Relaxed structures: Ti6ZnBi

In Ti6ZnBi, one Bi atom in 4 was replaced by Mg or Sb. All runs used one cell of 32 atoms, in which the atoms and the lattice relaxed.

Ti6ZnBi (Pm-3), relaxed in r2SCAN:
{"group": "Pm-3", "cell": {"a": 5.174}, "sites": [["Bi", "1b", 0.5, 0.5, 0.5], ["Ti", "6g", 0, 0.2414, 0.5], ["Zn", "1a", 0, 0, 0]]}

Ti6ZnBi (Pm-3), relaxed in PBEsol:
{"group": "Pm-3", "cell": {"a": 5.124}, "sites": [["Bi", "1b", 0.5, 0.5, 0.5], ["Ti", "6g", 0, 0.2405, 0.5], ["Zn", "1a", 0, 0, 0]]}

Ti6ZnBi (Pm-3), relaxed in r2SCAN+SOC:
{"group": "Pm-3", "cell": {"a": 5.171}, "sites": [["Bi", "1b", 0.5, 0.5, 0.5], ["Ti", "6g", 0, 0.2414, 0.5], ["Zn", "1a", 0, 0, 0]]}

Ti6ZnBi (Pm-3), relaxed in HSE03:
{"group": "Pm-3", "cell": {"a": 5.175}, "sites": [["Bi", "1b", 0.5, 0.5, 0.5], ["Ti", "6g", 0, 0.2432, 0.5], ["Zn", "1a", 0, 0, 0]]}

Ti6ZnBi (Pm-3), relaxed in HSE06:
{"group": "Pm-3", "cell": {"a": 5.17}, "sites": [["Bi", "1b", 0.5, 0.5, 0.5], ["Ti", "6g", 0, 0.2434, 0.5], ["Zn", "1a", 0, 0, 0]]}

Mg substituting for Bi in Ti6ZnBi (Pm-3), 1 in 4, relaxed in r2SCAN:
{"group": "Im-3", "cell": {"a": 10.326}, "sites": [["Bi", "6b", 0, 0, 0.5], ["Mg", "2a", 0, 0, 0], ["Ti", "24g", 0, 0.248, 0.1278], ["Ti", "24g", 0, 0.2503, 0.3697], ["Zn", "8c", 0.25, 0.25, 0.25]]}

Mg substituting for Bi in Ti6ZnBi (Pm-3), 1 in 4, relaxed in PBEsol:
{"group": "Im-3", "cell": {"a": 10.226}, "sites": [["Bi", "6b", 0, 0, 0.5], ["Mg", "2a", 0, 0, 0], ["Ti", "24g", 0, 0.2479, 0.128], ["Ti", "24g", 0, 0.2504, 0.3692], ["Zn", "8c", 0.25, 0.25, 0.25]]}

Mg substituting for Bi in Ti6ZnBi (Pm-3), 1 in 4, relaxed in r2SCAN+SOC:
{"group": "Im-3", "cell": {"a": 10.32}, "sites": [["Bi", "6b", 0, 0, 0.5], ["Mg", "2a", 0, 0, 0], ["Ti", "24g", 0, 0.2481, 0.1279], ["Ti", "24g", 0, 0.2503, 0.3697], ["Zn", "8c", 0.25, 0.25, 0.25]]}

Mg substituting for Bi in Ti6ZnBi (Pm-3), 1 in 4, relaxed in HSE03:
{"group": "Im-3", "cell": {"a": 10.33}, "sites": [["Bi", "6b", 0, 0, 0.5], ["Mg", "2a", 0, 0, 0], ["Ti", "24g", 0, 0.2489, 0.1268], ["Ti", "24g", 0, 0.2502, 0.3704], ["Zn", "8c", 0.25, 0.25, 0.25]]}

Mg substituting for Bi in Ti6ZnBi (Pm-3), 1 in 4, relaxed in HSE06:
{"group": "Im-3", "cell": {"a": 10.321}, "sites": [["Bi", "6b", 0, 0, 0.5], ["Mg", "2a", 0, 0, 0], ["Ti", "24g", 0, 0.2492, 0.1266], ["Ti", "24g", 0, 0.2503, 0.3704], ["Zn", "8c", 0.25, 0.25, 0.25]]}

Sb substituting for Bi in Ti6ZnBi (Pm-3), 1 in 4, relaxed in r2SCAN:
{"group": "Im-3", "cell": {"a": 10.327}, "sites": [["Bi", "6b", 0, 0, 0.5], ["Sb", "2a", 0, 0, 0], ["Ti", "24g", 0, 0.2465, 0.1285], ["Ti", "24g", 0, 0.2503, 0.3704], ["Zn", "8c", 0.25, 0.25, 0.25]]}

Sb substituting for Bi in Ti6ZnBi (Pm-3), 1 in 4, relaxed in PBEsol:
{"group": "Im-3", "cell": {"a": 10.226}, "sites": [["Bi", "6b", 0, 0, 0.5], ["Sb", "2a", 0, 0, 0], ["Ti", "24g", 0, 0.2466, 0.1287], ["Ti", "24g", 0, 0.2503, 0.3699], ["Zn", "8c", 0.25, 0.25, 0.25]]}

Sb substituting for Bi in Ti6ZnBi (Pm-3), 1 in 4, relaxed in r2SCAN+SOC:
{"group": "Im-3", "cell": {"a": 10.321}, "sites": [["Bi", "6b", 0, 0, 0.5], ["Sb", "2a", 0, 0, 0], ["Ti", "24g", 0, 0.2463, 0.1285], ["Ti", "24g", 0, 0.2503, 0.3705], ["Zn", "8c", 0.25, 0.25, 0.25]]}

Sb substituting for Bi in Ti6ZnBi (Pm-3), 1 in 4, relaxed in HSE03:
{"group": "Im-3", "cell": {"a": 10.329}, "sites": [["Bi", "6b", 0, 0, 0.5], ["Sb", "2a", 0, 0, 0], ["Ti", "24g", 0, 0.2452, 0.1277], ["Ti", "24g", 0, 0.2502, 0.3715], ["Zn", "8c", 0.25, 0.25, 0.25]]}

Sb substituting for Bi in Ti6ZnBi (Pm-3), 1 in 4, relaxed in HSE06:
{"group": "Im-3", "cell": {"a": 10.32}, "sites": [["Bi", "6b", 0, 0, 0.5], ["Sb", "2a", 0, 0, 0], ["Ti", "24g", 0, 0.2445, 0.1277], ["Ti", "24g", 0, 0.2501, 0.3717], ["Zn", "8c", 0.25, 0.25, 0.25]]}
